Relaxed structures: Sc2Sb

In Sc2Sb, a fraction x of the Sc atoms was replaced by Zr. Every composition used one cell of 12 atoms with 8 of these sites, and the atoms and the lattice relaxed.

Sc2Sb (P4/nmm), relaxed in r2SCAN+D3(BJ)+SOC:
{"group": "P4/nmm", "origin": 2, "cell": {"a": 4.185, "c": 7.77}, "sites": [["Sb", "2c", 0.25, 0.25, 0.72], ["Sc", "2a", 0.25, 0.75, 0], ["Sc", "2c", 0.25, 0.25, 0.3446]]}

Sc2Sb (P4/nmm), relaxed in HSEsol:
{"group": "P4/nmm", "origin": 2, "cell": {"a": 4.17, "c": 7.728}, "sites": [["Sb", "2c", 0.25, 0.25, 0.28], ["Sc", "2a", 0.25, 0.75, 0], ["Sc", "2c", 0.25, 0.25, 0.6557]]}

ZrSc7Sb4 (I-42m), relaxed in PBEsol:
{"group": "I-42m", "cell": {"a": 5.894, "c": 15.487}, "sites": [["Sb", "8i", 0.2486, 0.2486, 0.6396], ["Sc", "2b", 0, 0, 0.5], ["Sc", "4c", 0, 0.5, 0], ["Sc", "8i", 0.2475, 0.2475, 0.8277], ["Zr", "2a", 0, 0, 0]]}

ZrSc7Sb4 (I-42m), relaxed in HSE06:
{"group": "I-42m", "cell": {"a": 5.967, "c": 15.536}, "sites": [["Sb", "8i", 0.2482, 0.2482, 0.64], ["Sc", "2b", 0, 0, 0.5], ["Sc", "4c", 0, 0.5, 0], ["Sc", "8i", 0.2475, 0.2475, 0.8286], ["Zr", "2a", 0, 0, 0]]}

ZrScSb (P4/nmm), relaxed in r2SCAN:
{"group": "P4/nmm", "origin": 2, "cell": {"a": 4.104, "c": 7.99}, "sites": [["Sb", "2c", 0.25, 0.25, 0.2693], ["Sc", "2a", 0.25, 0.75, 0], ["Zr", "2c", 0.25, 0.25, 0.6384]]}

ZrScSb (P4/nmm), relaxed in PBEsol:
{"group": "P4/nmm", "origin": 2, "cell": {"a": 4.04, "c": 7.973}, "sites": [["Sb", "2c", 0.25, 0.25, 0.2684], ["Sc", "2a", 0.25, 0.75, 0], ["Zr", "2c", 0.25, 0.25, 0.6361]]}

ZrScSb (P4/nmm), relaxed in r2SCAN+D3(BJ)+SOC:
{"group": "P4/nmm", "origin": 2, "cell": {"a": 4.071, "c": 7.965}, "sites": [["Sb", "2c", 0.25, 0.25, 0.2688], ["Sc", "2a", 0.25, 0.75, 0], ["Zr", "2c", 0.25, 0.25, 0.6374]]}

ZrScSb (P4/nmm), relaxed in HSEsol:
{"group": "P4/nmm", "origin": 2, "cell": {"a": 4.035, "c": 7.954}, "sites": [["Sb", "2c", 0.25, 0.25, 0.2682], ["Sc", "2a", 0.25, 0.75, 0], ["Zr", "2c", 0.25, 0.25, 0.6354]]}

ZrScSb (P4/nmm), relaxed in HSE06:
{"group": "P4/nmm", "origin": 2, "cell": {"a": 4.079, "c": 7.986}, "sites": [["Sb", "2c", 0.25, 0.25, 0.2689], ["Sc", "2a", 0.25, 0.75, 0], ["Zr", "2c", 0.25, 0.25, 0.6366]]}

Zr3ScSb2 (P-4m2), relaxed in r2SCAN:
{"group": "P-4m2", "cell": {"a": 4.083, "c": 8.104}, "sites": [["Sb", "2g", 0, 0.5, 0.7312], ["Sc", "1b", 0.5, 0.5, 0], ["Zr", "1a", 0, 0, 0], ["Zr", "2g", 0, 0.5, 0.3669]]}

Zr3ScSb2 (P-4m2), relaxed in PBEsol:
{"group": "P-4m2", "cell": {"a": 4.03, "c": 8.046}, "sites": [["Sb", "2g", 0, 0.5, 0.7313], ["Sc", "1b", 0.5, 0.5, 0], ["Zr", "1a", 0, 0, 0], ["Zr", "2g", 0, 0.5, 0.3671]]}

Zr3ScSb2 (P-4m2), relaxed in HSE06:
{"group": "P-4m2", "cell": {"a": 4.064, "c": 8.086}, "sites": [["Sb", "2g", 0, 0.5, 0.7323], ["Sc", "1b", 0.5, 0.5, 0], ["Zr", "1a", 0, 0, 0], ["Zr", "2g", 0, 0.5, 0.3683]]}

Zr2Sb (P4/nmm), relaxed in r2SCAN:
{"group": "P4/nmm", "origin": 2, "cell": {"a": 4.092, "c": 8.115}, "sites": [["Sb", "2c", 0.25, 0.25, 0.2718], ["Zr", "2a", 0.25, 0.75, 0], ["Zr", "2c", 0.25, 0.25, 0.6344]]}

Zr2Sb (P4/nmm), relaxed in PBEsol:
{"group": "P4/nmm", "origin": 2, "cell": {"a": 4.044, "c": 8.042}, "sites": [["Sb", "2c", 0.25, 0.25, 0.7281], ["Zr", "2a", 0.25, 0.75, 0], ["Zr", "2c", 0.25, 0.25, 0.3653]]}

Zr2Sb (P4/nmm), relaxed in r2SCAN+D3(BJ)+SOC:
{"group": "P4/nmm", "origin": 2, "cell": {"a": 4.067, "c": 8.073}, "sites": [["Sb", "2c", 0.25, 0.25, 0.728], ["Zr", "2a", 0.25, 0.75, 0], ["Zr", "2c", 0.25, 0.25, 0.3658]]}

Zr2Sb (P4/nmm), relaxed in HSEsol:
{"group": "P4/nmm", "origin": 2, "cell": {"a": 4.038, "c": 8.026}, "sites": [["Sb", "2c", 0.25, 0.25, 0.7293], ["Zr", "2a", 0.25, 0.75, 0], ["Zr", "2c", 0.25, 0.25, 0.3668]]}

Zr2Sb (P4/nmm), relaxed in HSE06:
{"group": "P4/nmm", "origin": 2, "cell": {"a": 4.073, "c": 8.077}, "sites": [["Sb", "2c", 0.25, 0.25, 0.2707], ["Zr", "2a", 0.25, 0.75, 0], ["Zr", "2c", 0.25, 0.25, 0.6332]]}
